Computed properties of Au2Ga (I4/mmm)

This crystal was derived from Cr2Al (I4/mmm) by replacing Cr by Au, then replacing Al by Ga.

How was it computed?
VASP relaxed the cell in r2SCAN, with PBE PAW potentials (Ga_d, Au), a 450 eV cutoff, Gaussian smearing of 0.1 eV. A copy was also relaxed with PBEsol (VASP), the machine-learned potential MACE-MPA-0 and LAK (VASP).

Computing times, on virtual CPUs of a shared AMD EPYC server
Method | k-points | One run
r2SCAN (VASP) | 11×11×11 | 2.4 min on 1 CPU
PBEsol (VASP) | 11×11×11 | 54 s on 1 CPU
LAK (VASP) | 11×11×11 | 4.2 min on 1 CPU
MACE-MPA-0 | n/a | under 1 s on 1 CPU
One run is the wall time to compute the 3-atom cell from scratch, at fixed geometry with those k-points, plus any analysis of its bands, orbitals and charges, which differs between methods.

A machine-learned potential finds that this structure, once disturbed, distorts and gains at least 52 meV per atom. The Fermi velocity is from interpolated bands, which at times puts it 10 to 20% too low. The density of states is a broadened average over interpolated bands, and can be 20% or more from the value at the Fermi level itself.

Where are the atoms?
The crystal is tetragonal (I4/mmm). Its primitive cell in POSCAR format:
Au2Ga
1.0
-3.4002 0 0
0 3.4002 0
1.7001 -1.7001 -4.431
Ga Au
1 2
Direct
0 0 0
0.659 0.659 0.318
0.341 0.341 0.682

What is known of its stability?
At 0 K, r2SCAN finds no imaginary vibration at the zone centre, though MACE-MPA-0 finds almost no stiffness against one strain.

What does the calculation predict?
Property | r2SCAN | PBEsol | MACE-MPA-0 | LAK
Formation energy (eV/atom) | −0.073 | −0.126 | −0.124 | −0.009
Volume per atom (Å³) | 17.08 | 16.64 | 18.07 | 18.53
Bulk modulus (GPa) | n/a | 133 | n/a | n/a
Density of states at E_F (states/eV per atom) | 0.29 | 0.29 | n/a | 0.30
Shear modulus (GPa) | n/a | 9 | n/a | n/a
Highest phonon at Γ (cm⁻¹) | 128 | 130 | 135 | n/a
Mean Fermi velocity (10⁵ m/s) | 10.8 | 10.4 | n/a | 11.0

It has no band gap in r2SCAN.